Relaxed structures: SrLi2GeS2Se2

Biaxial strain was applied to SrLi2GeS2Se2 in the (001) plane. Positive strain is tensile. Indices refer to the conventional cell of the ordered crystal (C2). On the tetragonal axes of the simpler crystal in which S and Se aren't told apart, (001) is of the type {101}. The atoms and the rest of the lattice relaxed, so that the only stress is the imposed one.

SrLi2GeS2Se2 (C2), relaxed in MS0 (VASP):
{"group": "C2", "cell": {"a": 10.422, "b": 6.707, "c": 6.683, "beta": 128.68}, "sites": [["Ge", "2b", 0, 0.4861, 0.5], ["Li", "4c", 0.244, 0.5008, 0.2629], ["S", "4c", 0.1607, 0.2996, 0.4662], ["Se", "4c", 0.1619, 0.6942, 0.8612], ["Sr", "2a", 0, 0.0102, 0]]}

SrLi2GeS2Se2 (C2), relaxed in rev-vdW-DF2 (CP2K):
{"group": "C2", "cell": {"a": 10.369, "b": 6.748, "c": 6.751, "beta": 129.79}, "sites": [["Ge", "2b", 0, 0.4858, 0.5], ["Li", "4c", 0.2494, 0.5007, 0.2668], ["S", "4c", 0.1657, 0.2977, 0.4687], ["Se", "4c", 0.1662, 0.6973, 0.8682], ["Sr", "2a", 0, 0.0082, 0]]}

SrLi2GeS2Se2 (C2), -2% biaxial strain in the (001) plane, relaxed in r2SCAN (our DFT code):
{"group": "C2", "cell": {"a": 10.17, "b": 6.594, "c": 6.738, "beta": 128.48}, "sites": [["Ge", "2b", 0, 0.4869, 0.5], ["Li", "4c", 0.2499, 0.5013, 0.2655], ["S", "4c", 0.1655, 0.2965, 0.4702], ["Se", "4c", 0.1601, 0.6956, 0.8606], ["Sr", "2a", 0, 0.0117, 0]]}

SrLi2GeS2Se2 (C2), -2% biaxial strain in the (001) plane, relaxed in PBEsol (our DFT code):
{"group": "C2", "cell": {"a": 10.041, "b": 6.557, "c": 6.703, "beta": 129.14}, "sites": [["Ge", "2b", 0, 0.4866, 0.5], ["Li", "4c", 0.2497, 0.501, 0.2652], ["S", "4c", 0.1696, 0.2955, 0.4728], ["Se", "4c", 0.1636, 0.6976, 0.8659], ["Sr", "2a", 0, 0.0105, 0]]}

SrLi2GeS2Se2 (C2), -2% biaxial strain in the (001) plane, relaxed in MS0 (VASP):
{"group": "C2", "cell": {"a": 10.218, "b": 6.565, "c": 6.709, "beta": 127.83}, "sites": [["Ge", "2b", 0, 0.4885, 0.5], ["Li", "4c", 0.2456, 0.0002, 0.7276], ["S", "4c", 0.1635, 0.2965, 0.4688], ["Se", "4c", 0.1595, 0.6949, 0.8603], ["Sr", "2a", 0, 0.0138, 0]]}

SrLi2GeS2Se2 (C2), -2% biaxial strain in the (001) plane, relaxed in rev-vdW-DF2 (CP2K):
{"group": "C2", "cell": {"a": 10.161, "b": 6.613, "c": 6.76, "beta": 128.81}, "sites": [["Ge", "2b", 0, 0.4863, 0.5], ["Li", "4c", 0.25, 0.501, 0.2663], ["S", "4c", 0.1689, 0.2943, 0.4716], ["Se", "4c", 0.1627, 0.6981, 0.8661], ["Sr", "2a", 0, 0.0122, 0]]}

SrLi2GeS2Se2 (C2), -1% biaxial strain in the (001) plane, relaxed in r2SCAN (our DFT code):
{"group": "C2", "cell": {"a": 10.275, "b": 6.661, "c": 6.734, "beta": 128.99}, "sites": [["Ge", "2b", 0, 0.4867, 0.5], ["Li", "4c", 0.2497, 0.5011, 0.2658], ["S", "4c", 0.1639, 0.2983, 0.469], ["Se", "4c", 0.1617, 0.6952, 0.8616], ["Sr", "2a", 0, 0.0096, 0]]}

SrLi2GeS2Se2 (C2), -1% biaxial strain in the (001) plane, relaxed in PBEsol (our DFT code):
{"group": "C2", "cell": {"a": 10.145, "b": 6.624, "c": 6.699, "beta": 129.67}, "sites": [["Ge", "2b", 0, 0.4864, 0.5], ["Li", "4c", 0.2497, 0.5008, 0.2658], ["S", "4c", 0.168, 0.2972, 0.4716], ["Se", "4c", 0.1654, 0.6973, 0.8671], ["Sr", "2a", 0, 0.0085, 0]]}

SrLi2GeS2Se2 (C2), -1% biaxial strain in the (001) plane, relaxed in MS0 (VASP):
{"group": "C2", "cell": {"a": 10.324, "b": 6.632, "c": 6.696, "beta": 128.22}, "sites": [["Ge", "2b", 0, 0.4863, 0.5], ["Li", "4c", 0.2446, 0.5014, 0.264], ["S", "4c", 0.1618, 0.2976, 0.4669], ["Se", "4c", 0.1606, 0.6947, 0.8599], ["Sr", "2a", 0, 0.0116, 0]]}

SrLi2GeS2Se2 (C2), -1% biaxial strain in the (001) plane, relaxed in rev-vdW-DF2 (CP2K):
{"group": "C2", "cell": {"a": 10.266, "b": 6.68, "c": 6.755, "beta": 129.32}, "sites": [["Ge", "2b", 0, 0.486, 0.5], ["Li", "4c", 0.2499, 0.5009, 0.2667], ["S", "4c", 0.1673, 0.296, 0.4701], ["Se", "4c", 0.1645, 0.6978, 0.8671], ["Sr", "2a", 0, 0.01, 0]]}

SrLi2GeS2Se2 (C2), +1% biaxial strain in the (001) plane, relaxed in r2SCAN (our DFT code):
{"group": "C2", "cell": {"a": 10.483, "b": 6.795, "c": 6.73, "beta": 129.9}, "sites": [["Ge", "2b", 0, 0.4862, 0.5], ["Li", "4c", 0.2489, 0.5008, 0.2655], ["S", "4c", 0.1608, 0.3016, 0.4663], ["Se", "4c", 0.1647, 0.6939, 0.8636], ["Sr", "2a", 0, 0.0065, 0]]}

SrLi2GeS2Se2 (C2), +1% biaxial strain in the (001) plane, relaxed in PBEsol (our DFT code):
{"group": "C2", "cell": {"a": 10.298, "b": 6.758, "c": 6.692, "beta": 130.24}, "sites": [["Ge", "2b", 0, 0.5141, 0.5], ["Li", "4c", 0.2491, 0.4996, 0.2321], ["S", "4c", 0.1647, 0.6995, 0.8606], ["Se", "4c", 0.1687, 0.304, 0.4682], ["Sr", "2a", 0, 0.9944, 0]]}

SrLi2GeS2Se2 (C2), +1% biaxial strain in the (001) plane, relaxed in MS0 (VASP):
{"group": "C2", "cell": {"a": 10.533, "b": 6.766, "c": 6.68, "beta": 129.16}, "sites": [["Ge", "2b", 0, 0.4864, 0.5], ["Li", "4c", 0.2442, 0.5007, 0.2628], ["S", "4c", 0.1589, 0.3012, 0.4644], ["Se", "4c", 0.1635, 0.6936, 0.8626], ["Sr", "2a", 0, 0.0081, 0]]}

SrLi2GeS2Se2 (C2), +1% biaxial strain in the (001) plane, relaxed in rev-vdW-DF2 (CP2K):
{"group": "C2", "cell": {"a": 10.453, "b": 6.815, "c": 6.749, "beta": 130.1}, "sites": [["Ge", "2b", 0, 0.5144, 0.5], ["Li", "4c", 0.2489, 0.4994, 0.2312], ["S", "4c", 0.1642, 0.7007, 0.861], ["Se", "4c", 0.1677, 0.3033, 0.4661], ["Sr", "2a", 0, 0.9933, 0]]}

SrLi2GeS2Se2 (C2), +2% biaxial strain in the (001) plane, relaxed in r2SCAN (our DFT code):
{"group": "C2", "cell": {"a": 10.431, "b": 6.863, "c": 6.731, "beta": 129.32}, "sites": [["Ge", "2b", 0, 0.514, 0.5], ["Li", "4c", 0.2482, 0.4993, 0.2314], ["S", "4c", 0.1593, 0.6968, 0.8536], ["Se", "4c", 0.166, 0.307, 0.4676], ["Sr", "2a", 0, 0.9944, 0]]}

SrLi2GeS2Se2 (C2), +2% biaxial strain in the (001) plane, relaxed in PBEsol (our DFT code):
{"group": "C2", "cell": {"a": 10.236, "b": 6.825, "c": 6.693, "beta": 129.61}, "sites": [["Ge", "2b", 0, 0.5143, 0.5], ["Li", "4c", 0.2485, 0.4997, 0.2311], ["S", "4c", 0.1631, 0.6979, 0.8588], ["Se", "4c", 0.1703, 0.3048, 0.4703], ["Sr", "2a", 0, 0.9953, 0]]}

SrLi2GeS2Se2 (C2), +2% biaxial strain in the (001) plane, relaxed in MS0 (VASP):
{"group": "C2", "cell": {"a": 10.494, "b": 6.833, "c": 6.682, "beta": 128.75}, "sites": [["Ge", "2b", 0, 0.5138, 0.5], ["Li", "4c", 0.2437, 0.4997, 0.225], ["S", "4c", 0.1576, 0.6969, 0.852], ["Se", "4c", 0.165, 0.3071, 0.4661], ["Sr", "2a", 0, 0.9933, 0]]}

SrLi2GeS2Se2 (C2), +2% biaxial strain in the (001) plane, relaxed in rev-vdW-DF2 (CP2K):
{"group": "C2", "cell": {"a": 10.39, "b": 6.883, "c": 6.749, "beta": 129.47}, "sites": [["Ge", "2b", 0, 0.5147, 0.5], ["Li", "4c", 0.2482, 0.4995, 0.2302], ["S", "4c", 0.1627, 0.6991, 0.8593], ["Se", "4c", 0.1691, 0.3042, 0.4681], ["Sr", "2a", 0, 0.9943, 0]]}

SrLi2GeS2Se2 (C2), +2% biaxial strain in the (001) plane, other dimensions held, relaxed in r2SCAN (our DFT code):
{"group": "C2", "cell": {"a": 10.56, "b": 6.863, "c": 6.786, "beta": 129.84}, "sites": [["Ge", "2b", 0, 0.5138, 0.5], ["Li", "4c", 0.2487, 0.499, 0.2318], ["S", "4c", 0.1599, 0.6969, 0.8531], ["Se", "4c", 0.1647, 0.3076, 0.4671], ["Sr", "2a", 0, 0.9937, 0]]}

SrLi2GeS2Se2 (C2), +2% biaxial strain in the (001) plane, other dimensions held, relaxed in PBEsol (our DFT code):
{"group": "C2", "cell": {"a": 10.37, "b": 6.825, "c": 6.751, "beta": 130.16}, "sites": [["Ge", "2b", 0, 0.514, 0.5], ["Li", "4c", 0.2489, 0.4994, 0.2315], ["S", "4c", 0.1639, 0.698, 0.8583], ["Se", "4c", 0.1688, 0.3056, 0.4697], ["Sr", "2a", 0, 0.9947, 0]]}

SrLi2GeS2Se2 (C2), +2% biaxial strain in the (001) plane, other dimensions held, relaxed in MS0 (VASP):
{"group": "C2", "cell": {"a": 10.63, "b": 6.833, "c": 6.749, "beta": 129.37}, "sites": [["Ge", "2b", 0, 0.5136, 0.5], ["Li", "4c", 0.2437, 0.4996, 0.2251], ["S", "4c", 0.1583, 0.6971, 0.8515], ["Se", "4c", 0.1637, 0.3078, 0.4658], ["Sr", "2a", 0, 0.9922, 0]]}

SrLi2GeS2Se2 (C2), +2% biaxial strain in the (001) plane, other dimensions held, relaxed in rev-vdW-DF2 (CP2K):
{"group": "C2", "cell": {"a": 10.524, "b": 6.883, "c": 6.807, "beta": 130.01}, "sites": [["Ge", "2b", 0, 0.5144, 0.5], ["Li", "4c", 0.2487, 0.4992, 0.2306], ["S", "4c", 0.1633, 0.6993, 0.8588], ["Se", "4c", 0.1677, 0.3049, 0.4675], ["Sr", "2a", 0, 0.9936, 0]]}
